Relaxed structures: KCuF3

In KCuF3, one Cu atom in 7 was replaced by Li, Al or Fe. All runs used one cell of 35 atoms, in which the atoms and the lattice relaxed.

KCuF3 (Pm-3m), relaxed in r2SCAN:
{"group": "Pm-3m", "cell": {"a": 3.999}, "sites": [["Cu", "1b", 0.5, 0.5, 0.5], ["F", "3c", 0, 0.5, 0.5], ["K", "1a", 0, 0, 0]]}

KCuF3 (Pm-3m), relaxed in HSE06:
{"group": "Pm-3m", "cell": {"a": 4.029}, "sites": [["Cu", "1a", 0, 0, 0], ["F", "3d", 0, 0, 0.5], ["K", "1b", 0.5, 0.5, 0.5]]}

Li substituting for Cu in KCuF3 (Pm-3m), 1 in 7, relaxed in r2SCAN:
{"group": "R-3", "cell": {"a": 14.917, "c": 6.906}, "sites": [["Cu", "18f", 0.0476, 0.8092, 0.6707], ["F", "9d", 0, 0.5, 0.5], ["F", "18f", 0.0199, 0.4027, 0.8202], ["F", "18f", 0.0254, 0.9014, 0.8284], ["F", "18f", 0.0704, 0.2169, 0.4949], ["K", "3b", 0, 0, 0.5], ["K", "18f", 0.0472, 0.8141, 0.1674], ["Li", "3a", 0, 0, 0]]}

Li substituting for Cu in KCuF3 (Pm-3m), 1 in 7, relaxed in PBEsol:
{"group": "R-3", "cell": {"a": 14.919, "c": 6.905}, "sites": [["Cu", "18f", 0.0473, 0.8088, 0.6696], ["F", "9d", 0, 0.5, 0.5], ["F", "18f", 0.0203, 0.4026, 0.8228], ["F", "18f", 0.0249, 0.9011, 0.8281], ["F", "18f", 0.0715, 0.2172, 0.496], ["K", "3b", 0, 0, 0.5], ["K", "18f", 0.0468, 0.8143, 0.1665], ["Li", "3a", 0, 0, 0]]}

Li substituting for Cu in KCuF3 (Pm-3m), 1 in 7, relaxed in HSE06 (doubtful: the cells may differ in a second way, such as a distortion that only some of them made, so their differences needn't come from the stated change):
{"group": "R-3", "cell": {"a": 15.216, "c": 7.109}, "sites": [["Cu", "18f", 0.0526, 0.8134, 0.6826], ["F", "9d", 0, 0.5, 0.5], ["F", "18f", 0.0168, 0.4052, 0.7882], ["F", "18f", 0.0356, 0.9055, 0.8289], ["F", "18f", 0.0595, 0.2131, 0.4744], ["K", "3b", 0, 0, 0.5], ["K", "18f", 0.0513, 0.8129, 0.1798], ["Li", "3a", 0, 0, 0]]}

Al substituting for Cu in KCuF3 (Pm-3m), 1 in 7, relaxed in r2SCAN:
{"group": "R-3", "cell": {"a": 15.012, "c": 6.952}, "sites": [["Al", "3b", 0, 0, 0.5], ["Cu", "18f", 0.0493, 0.2383, 0.1617], ["F", "9e", 0, 0.5, 0], ["F", "18f", 0.0223, 0.1075, 0.3495], ["F", "18f", 0.0298, 0.6221, 0.3475], ["F", "18f", 0.0706, 0.8586, 0.0051], ["K", "3a", 0, 0, 0], ["K", "18f", 0.0479, 0.2411, 0.6639]]}

Al substituting for Cu in KCuF3 (Pm-3m), 1 in 7, relaxed in PBEsol:
{"group": "R-3", "cell": {"a": 15.014, "c": 6.954}, "sites": [["Al", "3b", 0, 0, 0.5], ["Cu", "18f", 0.0493, 0.2385, 0.162], ["F", "9e", 0, 0.5, 0], ["F", "18f", 0.0223, 0.1079, 0.3488], ["F", "18f", 0.0294, 0.622, 0.3467], ["F", "18f", 0.0706, 0.8584, 0.005], ["K", "3a", 0, 0, 0], ["K", "18f", 0.048, 0.2413, 0.6644]]}

Al substituting for Cu in KCuF3 (Pm-3m), 1 in 7, relaxed in HSE06 (doubtful: the cells may differ in a second way, such as a distortion that only some of them made, so their differences needn't come from the stated change):
{"group": "R-3", "cell": {"a": 15.188, "c": 7.05}, "sites": [["Al", "3b", 0, 0, 0.5], ["Cu", "18f", 0.0502, 0.2373, 0.1589], ["F", "9e", 0, 0.5, 0], ["F", "18f", 0.0214, 0.1058, 0.3517], ["F", "18f", 0.0333, 0.6245, 0.3617], ["F", "18f", 0.071, 0.86, 0.011], ["K", "3a", 0, 0, 0], ["K", "18f", 0.0474, 0.2404, 0.6588]]}

Fe substituting for Cu in KCuF3 (Pm-3m), 1 in 7, spin-polarized, relaxed in r2SCAN:
{"group": "R-3", "cell": {"a": 15.142, "c": 7.019}, "sites": [["Cu", "18f", 0.0489, 0.8096, 0.6601], ["F", "9d", 0, 0.5, 0.5], ["F", "18f", 0.0206, 0.9081, 0.8409], ["F", "18f", 0.0296, 0.4066, 0.8521], ["F", "18f", 0.073, 0.2125, 0.5077], ["Fe", "3a", 0, 0, 0], ["K", "3b", 0, 0, 0.5], ["K", "18f", 0.0479, 0.8057, 0.164]]}

Fe substituting for Cu in KCuF3 (Pm-3m), 1 in 7, spin-polarized, relaxed in PBEsol:
{"group": "R-3", "cell": {"a": 15.086, "c": 6.985}, "sites": [["Cu", "18f", 0.049, 0.2391, 0.1642], ["F", "9e", 0, 0.5, 0], ["F", "18f", 0.0237, 0.1144, 0.3399], ["F", "18f", 0.0273, 0.6201, 0.3375], ["F", "18f", 0.0699, 0.8577, 0.0025], ["Fe", "3b", 0, 0, 0.5], ["K", "3a", 0, 0, 0], ["K", "18f", 0.0489, 0.2441, 0.6691]]}

Fe substituting for Cu in KCuF3 (Pm-3m), 1 in 7, spin-polarized, relaxed in HSE06 (doubtful: the cells may differ in a second way, such as a distortion that only some of them made, so their differences needn't come from the stated change):
{"group": "R-3", "cell": {"a": 15.321, "c": 7.117}, "sites": [["Cu", "18f", 0.0493, 0.8105, 0.6592], ["F", "9d", 0, 0.5, 0.5], ["F", "18f", 0.0177, 0.9076, 0.8433], ["F", "18f", 0.0309, 0.4067, 0.8619], ["F", "18f", 0.0734, 0.2118, 0.5126], ["Fe", "3a", 0, 0, 0], ["K", "3b", 0, 0, 0.5], ["K", "18f", 0.0477, 0.8053, 0.1618]]}
